Relaxed structures: Li14P2N6O3

One point defect at a time was put into Li14P2N6O3: Li vacancy (9-fold site); N vacancy; O interstitial. The perfect cell has 25 atoms. Its lattice was held, and the atoms relaxed.

Li14P2N6O3 (P-3), relaxed in r2SCAN (VASP):
{"group": "P-3", "cell": {"a": 5.622, "c": 7.948}, "sites": [["Li", "2c", 0, 0, 0.249], ["Li", "6g", 0.0464, 0.3534, 0.5884], ["Li", "6g", 0.0816, 0.7027, 0.9093], ["N", "6g", 0.0697, 0.6935, 0.1748], ["O", "1b", 0, 0, 0.5], ["O", "2d", "1/3", "2/3", 0.4476], ["P", "2d", "1/3", "2/3", 0.2272]]}

Li14P2N6O3 (P-3), relaxed in PBEsol (VASP):
{"group": "P-3", "cell": {"a": 5.641, "c": 7.962}, "sites": [["Li", "2c", 0, 0, 0.2486], ["Li", "6g", 0.0478, 0.3539, 0.5897], ["Li", "6g", 0.082, 0.7036, 0.909], ["N", "6g", 0.0696, 0.6945, 0.1742], ["O", "1b", 0, 0, 0.5], ["O", "2d", "1/3", "2/3", 0.4472], ["P", "2d", "1/3", "2/3", 0.2274]]}

A neutral Li vacancy (9-fold site) in Li14P2N6O3 (P-3), 25-atom cell, spin-polarized, relaxed in r2SCAN (VASP):
24
Lattice="5.6219 0 0 -2.8109 4.8687 0 0 0 7.9478" pbc="T T T"
Li 1.914 0.424 0.717
Li 4.361 1.434 0.722
Li 2.249 3.022 0.712
N 0.692 1.844 1.429
N -1.5 3.365 1.37
N 0.934 4.544 1.363
P 0.051 3.278 1.844
Li -2.744 4.798 2.05
Li 3.857 0.307 3.361
Li 3.669 2.986 3.361
Li 0.843 1.502 3.481
O 0.053 3.329 3.502
O 2.866 4.689 3.919
O 2.696 1.584 4.42
Li 1.714 3.326 4.598
Li -0.935 4.574 4.652
Li -0.089 0.192 5.733
P 2.785 1.63 6.085
N 2.112 3.043 6.537
N 1.895 0.362 6.57
N 4.306 1.514 6.594
Li 0.551 1.853 7.229
Li -1.581 3.498 7.185
Li 0.949 4.474 7.228

A neutral Li vacancy (9-fold site) in Li14P2N6O3 (P-3), 25-atom cell, spin-polarized, relaxed in PBEsol (VASP):
24
Lattice="5.6407 0 0 -2.8204 4.885 0 0 0 7.962" pbc="T T T"
Li 1.917 0.431 0.72
Li 4.382 1.437 0.726
Li 2.262 3.027 0.705
N 0.697 1.847 1.432
N -1.505 3.38 1.369
N 0.943 4.561 1.363
P 0.053 3.289 1.849
Li -2.755 4.807 2.055
Li 3.867 0.321 3.365
Li 3.666 2.996 3.365
Li 0.852 1.497 3.481
O 0.051 3.339 3.512
O 2.871 4.701 3.926
O 2.7 1.59 4.422
Li 1.706 3.342 4.62
Li -0.944 4.58 4.671
Li -0.089 0.194 5.742
P 2.797 1.638 6.094
N 1.898 0.364 6.584
N 4.328 1.519 6.605
N 2.125 3.06 6.551
Li 0.555 1.862 7.233
Li -1.573 3.505 7.201
Li 0.949 4.491 7.239

A neutral N vacancy in Li14P2N6O3 (P-3), 25-atom cell, spin-polarized, relaxed in r2SCAN (VASP):
24
Lattice="5.6219 0 0 -2.8109 4.8687 0 0 0 7.9478" pbc="T T T"
Li 4.344 1.402 0.721
Li 2.231 3.048 0.724
Li 1.918 0.416 0.823
N 0.676 1.824 1.341
N -1.547 3.382 1.36
N 0.902 4.529 1.374
P 0.012 3.24 1.78
Li 0.001 0.001 1.999
Li 3.768 0.242 3.276
Li 1.12 1.515 3.275
Li 3.566 3.167 3.276
O 0.014 3.237 3.49
O 0.021 0.025 3.988
O 2.819 1.648 4.338
Li -0.761 1.793 4.73
Li 1.644 3.38 4.708
Li -0.906 4.636 4.71
Li 5.58 0.001 5.921
P 2.73 1.618 6.14
N 4.274 1.34 6.589
N 2.249 3.098 6.595
Li 0.549 1.996 7.166
Li -1.524 3.265 7.236
Li 0.948 4.414 7.225

A neutral N vacancy in Li14P2N6O3 (P-3), 25-atom cell, spin-polarized, relaxed in PBEsol (VASP):
24
Lattice="5.6407 0 0 -2.8204 4.885 0 0 0 7.962" pbc="T T T"
Li 4.353 1.404 0.725
Li 2.236 3.039 0.733
Li 1.922 0.417 0.814
N 0.674 1.823 1.343
N -1.558 3.394 1.361
N 0.909 4.542 1.371
P 0.01 3.249 1.785
Li -2.816 4.882 1.983
Li 3.792 0.253 3.27
Li 1.124 1.512 3.274
Li 3.563 3.176 3.275
O 0.012 3.25 3.5
O 0.023 0.023 3.993
O 2.832 1.653 4.353
Li -0.756 1.8 4.741
Li 1.648 3.391 4.722
Li -0.912 4.65 4.72
Li 5.597 0.005 5.935
P 2.74 1.622 6.148
N 4.295 1.353 6.605
N 2.258 3.113 6.612
Li 0.547 2.011 7.18
Li 0.965 4.436 7.246
Li -1.533 3.281 7.263

A neutral O interstitial in Li14P2N6O3 (P-3), 25-atom cell, relaxed in r2SCAN (VASP):
26
Lattice="5.6219 0 0 -2.8109 4.8687 0 0 0 7.9478" pbc="T T T"
Li 1.958 0.349 0.638
Li 2.261 3.117 0.646
Li 4.19 1.446 0.73
N 0.476 1.851 1.383
N -1.529 3.46 1.353
N 0.987 4.489 1.383
O 1.924 1.721 1.825
P -0.032 3.364 1.855
Li 0.021 0.027 2.018
Li 3.078 2.853 2.927
Li 3.73 0.255 3.276
Li 1.047 1.484 3.395
O 0.043 3.292 3.54
O 5.543 0.037 3.986
O 2.779 1.63 4.439
Li -1.068 4.538 4.631
Li -0.842 1.791 4.668
Li 1.689 3.417 4.699
Li 5.583 0.048 5.946
P 2.769 1.616 6.133
N 1.881 0.328 6.544
N 4.324 1.496 6.573
N 2.106 3.032 6.567
Li 0.547 1.852 7.215
Li -1.541 3.424 7.179
Li 0.902 4.463 7.184

A neutral O interstitial in Li14P2N6O3 (P-3), 25-atom cell, relaxed in PBEsol (VASP):
26
Lattice="5.6407 0 0 -2.8204 4.885 0 0 0 7.962" pbc="T T T"
Li 1.964 0.346 0.635
Li 2.273 3.133 0.637
Li 4.199 1.45 0.736
N 0.483 1.854 1.389
N -1.539 3.472 1.352
N 0.994 4.507 1.382
O 1.924 1.73 1.818
P -0.032 3.374 1.86
Li 0.014 0.029 2.024
Li 3.09 2.878 2.933
Li 3.739 0.269 3.272
Li 1.051 1.483 3.399
O 0.041 3.306 3.55
O 5.561 0.036 3.994
O 2.788 1.635 4.444
Li -1.067 4.552 4.637
Li -0.839 1.794 4.683
Li 1.686 3.439 4.708
Li 5.604 0.035 5.97
P 2.778 1.62 6.143
N 1.883 0.326 6.558
N 4.342 1.494 6.589
N 2.114 3.045 6.58
Li 0.545 1.853 7.225
Li -1.529 3.433 7.19
Li 0.906 4.476 7.205
